Relaxed structures: NaInGe2O6

In NaInGe2O6, one O atom in 24 (2-fold site) was replaced by N, P or S. All runs used one cell of 40 atoms, in which the atoms and the lattice relaxed.

NaInGe2O6 (C2/c), relaxed in r2SCAN0:
{"group": "C2/c", "cell": {"a": 10.19, "b": 9.126, "c": 5.583, "beta": 107.52}, "sites": [["Ge", "8f", 0.2084, 0.0907, 0.2521], ["In", "4e", 0, 0.4004, 0.25], ["Na", "4e", 0, 0.1985, 0.75], ["O", "8f", 0.113, 0.4179, 0.6432], ["O", "8f", 0.1411, 0.0165, 0.4802], ["O", "8f", 0.1423, 0.2611, 0.1693]]}

N substituting for O (2-fold site) in NaInGe2O6 (C2/c), 1 in 24, spin-polarized, relaxed in HSE06:
40
Lattice="3.4813 -4.6093 5.3869 3.481 4.5949 5.375 -6.7845 -4.6086 5.3809" pbc="T T T"
O 0.641 -0.193 2.679
Na -1.308 -1.916 3.983
Ge 0.917 0.88 4.072
O 2.315 -2.217 4.463
O -2.584 -3.872 4.627
O 2.592 0.76 4.599
O -5.327 -4.389 5.385
N -0.223 0.431 5.461
O -0.51 -2.333 6.208
Ge 0.93 -5.453 6.675
In -2.055 -3.671 6.717
Na 3.1 -2.794 6.696
In 3.077 0.894 6.706
Ge -5.074 -5.436 6.798
Ge 0.054 -0.817 6.794
O 1.444 2.165 7.079
O -3.647 -2.401 7.172
O -3.4 -5.358 7.31
O 1.732 -0.778 7.325
O -1.012 -0.322 8.126
O 1.188 -4.497 8.151
O -1.53 -3.876 8.813
O 3.57 0.752 8.818
O 3.904 -2.169 8.919
O -1.31 -6.872 8.959
In -2.876 -5.548 9.399
Ge 0.124 -3.807 9.386
Na -2.85 -1.826 9.406
In 2.257 -0.96 9.407
Ge 5.232 0.828 9.372
Ge -0.776 0.791 9.481
O 0.679 -2.257 9.849
O 0.349 -4.826 10.822
O 5.477 -0.165 10.827
O -2.372 -5.375 11.504
O 2.752 -0.746 11.507
O -2.141 -2.387 11.677
Ge -0.719 -5.462 12.081
Na 1.413 -2.798 12.09
O -0.481 -4.439 13.51

N substituting for O (2-fold site) in NaInGe2O6 (C2/c), 1 in 24, spin-polarized, relaxed in PBEsol:
40
Lattice="3.5304 -4.575 5.4061 3.5103 4.5533 5.4007 -6.7342 -4.5524 5.3246" pbc="T T T"
O 0.627 -0.244 2.74
Na -1.242 -1.83 3.973
Ge 0.948 0.884 4.111
O 2.33 -2.191 4.527
O -2.522 -3.806 4.595
O 2.648 0.767 4.61
O -5.306 -4.266 5.389
N -0.191 0.513 5.524
O -0.432 -2.305 6.165
Ge 0.968 -5.426 6.646
In -2 -3.611 6.693
Na 3.141 -2.815 6.726
In 3.125 0.877 6.722
Ge -5.014 -5.369 6.774
Ge 0.115 -0.784 6.802
O 1.421 2.091 7.092
O -3.617 -2.389 7.199
O -3.324 -5.315 7.271
O 1.809 -0.8 7.333
O 1.294 -4.416 8.091
O -0.97 -0.374 8.17
O -1.465 -3.821 8.793
O 3.619 0.766 8.84
O -1.2 -6.784 8.892
O 4.006 -2.131 8.907
In -2.795 -5.498 9.365
Ge 0.203 -3.778 9.358
Na -2.775 -1.769 9.387
In 2.327 -0.961 9.417
Ge 5.296 0.818 9.385
Ge -0.699 0.807 9.481
O 0.734 -2.23 9.89
O 0.481 -4.865 10.758
O 5.586 -0.253 10.8
O -2.284 -5.341 11.476
O 2.809 -0.746 11.52
O -2.037 -2.361 11.617
Ge -0.62 -5.421 12.051
Na 1.474 -2.794 12.104
O -0.336 -4.314 13.432

N substituting for O (2-fold site) in NaInGe2O6 (C2/c), 1 in 24, spin-polarized, relaxed in r2SCAN:
40
Lattice="3.503 -4.5795 5.3906 3.4954 4.5643 5.3826 -6.7373 -4.5708 5.3337" pbc="T T T"
O 0.633 -0.231 2.701
Na -1.268 -1.859 3.968
Ge 0.933 0.878 4.071
O 2.32 -2.196 4.502
O -2.545 -3.826 4.594
O 2.612 0.769 4.596
O -5.3 -4.31 5.368
N -0.206 0.466 5.473
O -0.459 -2.322 6.166
Ge 0.961 -5.424 6.661
In -2.015 -3.64 6.69
Na 3.118 -2.805 6.704
In 3.101 0.883 6.708
Ge -5.025 -5.396 6.755
Ge 0.091 -0.806 6.779
O 1.451 2.134 7.106
O -3.615 -2.391 7.177
O -3.35 -5.33 7.269
O 1.771 -0.79 7.314
O 1.25 -4.413 8.101
O -0.982 -0.354 8.128
O -1.483 -3.832 8.791
O 3.603 0.761 8.823
O -1.24 -6.809 8.896
O 3.956 -2.145 8.887
In -2.818 -5.504 9.363
Ge 0.173 -3.773 9.362
Na -2.799 -1.784 9.374
In 2.298 -0.953 9.4
Ge 5.267 0.825 9.375
Ge -0.724 0.799 9.454
O 0.709 -2.228 9.87
O 0.429 -4.843 10.764
O 5.538 -0.222 10.796
O -2.306 -5.349 11.47
O 2.796 -0.751 11.503
O -2.062 -2.375 11.608
Ge -0.652 -5.429 12.047
Na 1.444 -2.796 12.083
O -0.387 -4.352 13.441

N substituting for O (2-fold site) in NaInGe2O6 (C2/c), 1 in 24, spin-polarized, relaxed in r2SCAN0:
40
Lattice="3.4564 -4.5629 5.3474 3.4555 4.5506 5.3376 -6.7196 -4.5616 5.3315" pbc="T T T"
O 0.638 -0.194 2.649
Na -1.289 -1.889 3.952
Ge 0.915 0.879 4.024
O 2.294 -2.185 4.439
O -2.558 -3.828 4.582
O 2.572 0.761 4.561
O -5.276 -4.342 5.327
N -0.218 0.428 5.403
O -0.493 -2.323 6.154
Ge 0.931 -5.402 6.638
Na 3.075 -2.769 6.647
Ge -5.022 -5.386 6.726
In -2.031 -3.644 6.663
Ge 0.059 -0.813 6.729
In 3.055 0.876 6.659
O 1.438 2.138 7.045
O -3.615 -2.389 7.121
O -3.365 -5.311 7.244
O 1.72 -0.776 7.265
O 1.188 -4.437 8.093
O -0.998 -0.317 8.05
O -1.506 -3.828 8.748
O 3.888 -2.132 8.838
O 3.55 0.752 8.759
O -1.281 -6.789 8.879
In -2.841 -5.481 9.323
Ge 0.132 -3.761 9.325
Na -2.815 -1.802 9.33
In 2.248 -0.941 9.338
Ge 5.196 0.824 9.316
Ge -0.759 0.79 9.394
O 0.673 -2.218 9.785
O 0.357 -4.782 10.744
O 5.442 -0.171 10.754
O -2.338 -5.327 11.416
O 2.743 -0.746 11.427
O -2.103 -2.374 11.575
Ge -0.702 -5.411 11.997
Na 1.404 -2.772 12.003
O -0.462 -4.387 13.409

P substituting for O (2-fold site) in NaInGe2O6 (C2/c), 1 in 24, spin-polarized, relaxed in HSE06:
40
Lattice="3.484 -4.672 5.4276 3.4455 4.6121 5.402 -6.838 -4.6286 5.4895" pbc="T T T"
O 0.656 -0.104 2.641
Na -1.275 -1.987 4.034
Ge 1.001 0.985 4.008
O 2.335 -2.257 4.433
O 2.656 0.764 4.592
O -2.618 -3.904 4.698
O -5.379 -4.394 5.488
P -0.499 0.768 5.662
O -0.479 -2.473 6.386
Ge 0.931 -5.499 6.737
Na 3.084 -2.809 6.708
In 3.062 0.864 6.736
In -2.1 -3.732 6.792
Ge -5.145 -5.433 6.898
Ge 0.012 -0.942 7.009
O 1.479 2.206 7.091
O -3.672 -2.41 7.261
O -3.467 -5.36 7.42
O 1.728 -0.835 7.44
O 1.16 -4.639 8.275
O -1.057 -0.544 8.39
O -1.561 -3.976 8.896
O 4.008 -2.105 8.882
O 3.541 0.74 8.864
O -1.416 -7.042 9.01
Ge 5.204 0.792 9.422
In -2.898 -5.609 9.515
Ge 0.092 -3.89 9.47
Na -2.808 -1.894 9.5
In 2.265 -1.014 9.497
Ge -0.858 0.743 9.586
O 0.647 -2.322 9.886
O 5.426 -0.137 10.926
O 0.228 -4.871 10.955
O -2.447 -5.439 11.63
O 2.722 -0.756 11.579
O -2.191 -2.404 11.849
Ge -0.803 -5.552 12.234
Na 0.836 -2.799 12.33
O -0.57 -4.498 13.649

P substituting for O (2-fold site) in NaInGe2O6 (C2/c), 1 in 24, spin-polarized, relaxed in PBEsol:
40
Lattice="3.5042 -4.6447 5.4286 3.4481 4.5887 5.4173 -6.8007 -4.5817 5.458" pbc="T T T"
O 0.621 -0.139 2.672
Na -1.222 -1.917 4.036
Ge 1.009 0.996 4.017
O 2.326 -2.232 4.466
O 2.684 0.772 4.592
O -2.574 -3.856 4.669
O -5.377 -4.3 5.477
P -0.47 0.859 5.702
O -0.43 -2.446 6.335
Ge 0.946 -5.473 6.722
Na 3.081 -2.817 6.717
In 3.073 0.855 6.74
In -2.068 -3.679 6.773
Ge -5.113 -5.373 6.877
Ge 0.034 -0.904 6.991
O 1.435 2.155 7.123
O -3.673 -2.417 7.295
O -3.422 -5.312 7.394
O 1.768 -0.844 7.427
O 1.241 -4.564 8.238
O -1.044 -0.561 8.401
O 4.062 -2.057 8.847
O -1.347 -6.965 8.945
O -1.523 -3.924 8.885
O 3.545 0.759 8.876
Ge 5.224 0.784 9.425
In -2.851 -5.563 9.489
Ge 0.143 -3.864 9.457
Na -2.784 -1.853 9.499
In 2.293 -0.999 9.495
Ge -0.824 0.765 9.574
O 0.671 -2.29 9.932
O 0.324 -4.901 10.921
O 5.488 -0.196 10.91
O -2.407 -5.402 11.606
O 2.727 -0.745 11.591
O -2.129 -2.382 11.81
Ge -0.755 -5.525 12.216
Na 0.837 -2.776 12.327
O -0.484 -4.421 13.607

P substituting for O (2-fold site) in NaInGe2O6 (C2/c), 1 in 24, spin-polarized, relaxed in r2SCAN:
40
Lattice="3.4911 -4.6469 5.4261 3.4514 4.5872 5.4011 -6.8077 -4.6023 5.4607" pbc="T T T"
O 0.643 -0.126 2.637
Na -1.25 -1.945 4.03
Ge 1.01 0.982 3.991
O 2.327 -2.234 4.455
O 2.666 0.773 4.583
O -2.592 -3.874 4.669
O -5.365 -4.347 5.46
P -0.485 0.776 5.646
O -0.439 -2.475 6.345
Ge 0.949 -5.467 6.739
Na 3.088 -2.816 6.706
In 3.069 0.854 6.735
In -2.077 -3.711 6.773
Ge -5.114 -5.407 6.859
Ge 0.035 -0.94 6.978
O 1.488 2.192 7.133
O -3.663 -2.417 7.265
O -3.438 -5.336 7.39
O 1.752 -0.847 7.422
O 1.202 -4.555 8.25
O -1.041 -0.563 8.368
O 4.039 -2.078 8.848
O -1.539 -3.934 8.883
O 3.551 0.746 8.868
O -1.374 -6.993 8.96
Ge 5.217 0.787 9.423
In -2.866 -5.575 9.488
Ge 0.113 -3.854 9.462
Na -2.799 -1.864 9.481
In 2.284 -1.005 9.49
Ge -0.827 0.741 9.551
O 0.649 -2.288 9.918
O 0.27 -4.884 10.918
O 5.465 -0.175 10.907
O -2.417 -5.422 11.605
O 2.743 -0.763 11.581
O -2.137 -2.409 11.797
Ge -0.773 -5.533 12.213
Na 0.85 -2.8 12.317
O -0.517 -4.455 13.612

P substituting for O (2-fold site) in NaInGe2O6 (C2/c), 1 in 24, spin-polarized, relaxed in r2SCAN0:
40
Lattice="3.4585 -4.626 5.3902 3.4247 4.5665 5.3618 -6.7796 -4.5878 5.442" pbc="T T T"
O 0.656 -0.096 2.602
Na -1.264 -1.967 4.004
Ge 1.005 0.983 3.958
O 2.312 -2.223 4.406
O 2.639 0.767 4.553
O -2.594 -3.868 4.652
O -5.331 -4.365 5.424
P -0.496 0.74 5.589
O -0.454 -2.475 6.331
Ge 0.931 -5.443 6.707
In -2.078 -3.71 6.739
Na 3.065 -2.786 6.66
In 3.041 0.846 6.691
Ge -5.096 -5.392 6.827
Ge 0.025 -0.948 6.938
O 1.485 2.187 7.061
O -3.644 -2.404 7.203
O -3.436 -5.316 7.357
O 1.721 -0.835 7.379
O 1.155 -4.57 8.224
O -1.041 -0.543 8.302
O -1.545 -3.927 8.832
O 3.995 -2.066 8.811
O 3.521 0.736 8.808
O -1.393 -6.968 8.936
In -2.869 -5.548 9.441
Ge 0.089 -3.838 9.413
Na -2.785 -1.871 9.423
In 2.254 -0.996 9.432
Ge 5.169 0.787 9.367
Ge -0.839 0.73 9.494
O 0.633 -2.278 9.827
O 0.22 -4.827 10.877
O 5.394 -0.139 10.855
O -2.423 -5.398 11.545
O 2.715 -0.763 11.505
O -2.153 -2.404 11.754
Ge -0.794 -5.507 12.152
Na 0.837 -2.786 12.244
O -0.557 -4.462 13.555

S substituting for O (2-fold site) in NaInGe2O6 (C2/c), 1 in 24, relaxed in HSE06:
40
Lattice="3.4727 -4.6215 5.4248 3.4627 4.5929 5.407 -6.9015 -4.6101 5.5152" pbc="T T T"
O 0.707 -0.053 2.563
Ge 1.014 0.969 3.974
Na -1.319 -1.955 4.056
O 2.317 -2.218 4.452
O 2.629 0.778 4.616
O -2.638 -3.874 4.726
O -5.391 -4.444 5.443
S -0.548 0.411 5.383
O 1.933 -4.705 5.549
O -0.479 -2.512 6.482
Na 3.039 -2.78 6.73
Ge 0.885 -5.448 6.772
In -2.146 -3.721 6.835
In 3.047 0.904 6.765
Ge -5.159 -5.435 6.889
Ge 0.009 -0.949 7.003
O 1.514 2.237 7.199
O -3.733 -2.399 7.262
O -3.493 -5.368 7.441
O 1.699 -0.785 7.435
O 1.068 -4.534 8.28
O -1.084 -0.39 8.282
O -1.646 -3.906 8.944
O 3.945 -2.081 8.93
O 3.529 0.755 8.894
O -1.426 -6.92 9.084
Ge 5.192 0.811 9.449
Ge 0.016 -3.819 9.505
Na -2.882 -1.837 9.522
In 2.233 -0.972 9.52
In -2.969 -5.564 9.561
Ge -0.85 0.77 9.601
O 0.598 -2.251 9.906
O 0.123 -4.757 11.013
O 2.685 -0.802 11.614
O -2.542 -5.396 11.686
O -2.244 -2.409 11.869
Ge -0.887 -5.478 12.268
Na 1.112 -2.744 12.301
O -0.644 -4.494 13.727

S substituting for O (2-fold site) in NaInGe2O6 (C2/c), 1 in 24, relaxed in PBEsol:
40
Lattice="3.4933 -4.5811 5.4273 3.4755 4.5651 5.4249 -6.8797 -4.561 5.4851" pbc="T T T"
O 0.681 -0.088 2.58
Ge 1.04 0.983 3.967
Na -1.289 -1.896 4.053
O 2.3 -2.176 4.488
O 2.663 0.798 4.618
O -2.6 -3.823 4.701
O -5.401 -4.356 5.423
S -0.537 0.466 5.389
O -0.43 -2.497 6.436
Na 3.044 -2.781 6.739
Ge 0.901 -5.409 6.767
In -2.122 -3.669 6.82
In 3.062 0.908 6.775
Ge -5.13 -5.381 6.861
Ge 0.035 -0.927 6.993
O -3.751 -2.408 7.293
O 1.496 2.197 7.254
O -3.453 -5.323 7.419
O 1.738 -0.787 7.431
O 1.139 -4.441 8.255
O -1.084 -0.393 8.281
O -1.624 -3.844 8.935
O 4.009 -2.015 8.895
O 3.539 0.776 8.913
O -1.357 -6.818 9.032
In -2.935 -5.508 9.544
Ge 0.05 -3.774 9.496
Na -2.862 -1.782 9.517
In 2.264 -0.958 9.528
Ge 5.217 0.813 9.46
Ge -0.81 0.793 9.593
O 0.601 -2.194 9.946
O 0.202 -4.769 10.984
O 5.465 -0.155 10.952
O 2.699 -0.793 11.635
O -2.52 -5.352 11.672
O -2.175 -2.397 11.827
Ge -0.854 -5.432 12.256
Na 1.133 -2.728 12.32
O -0.563 -4.399 13.695

S substituting for O (2-fold site) in NaInGe2O6 (C2/c), 1 in 24, relaxed in r2SCAN:
40
Lattice="3.4861 -4.5926 5.4215 3.4726 4.5669 5.4082 -6.8693 -4.5773 5.4776" pbc="T T T"
O 0.696 -0.077 2.565
Na -1.292 -1.91 4.049
Ge 1.038 0.978 3.951
O 2.309 -2.191 4.475
O 2.65 0.792 4.605
O -2.61 -3.838 4.692
O -5.379 -4.385 5.411
S -0.518 0.45 5.384
O -0.44 -2.502 6.426
Na 3.047 -2.787 6.726
Ge -5.124 -5.402 6.842
Ge 0.905 -5.418 6.768
In -2.119 -3.693 6.808
In 3.061 0.895 6.761
Ge 0.037 -0.945 6.975
O 1.523 2.215 7.23
O -3.725 -2.402 7.266
O -3.459 -5.34 7.404
O 1.728 -0.797 7.417
O 1.116 -4.461 8.251
O -1.068 -0.408 8.261
O -1.616 -3.862 8.922
O 3.991 -2.043 8.888
O 3.546 0.765 8.897
O -1.375 -6.86 9.023
Ge 5.212 0.81 9.449
In -2.93 -5.523 9.527
Ge 0.046 -3.786 9.489
Na -2.853 -1.801 9.494
In 2.26 -0.963 9.511
Ge -0.813 0.776 9.563
O 0.608 -2.218 9.925
O 5.442 -0.146 10.938
O 0.176 -4.77 10.969
O 2.711 -0.804 11.613
O -2.506 -5.374 11.655
O -2.184 -2.405 11.807
Ge -0.85 -5.451 12.24
Na 1.125 -2.747 12.289
O -0.578 -4.432 13.678
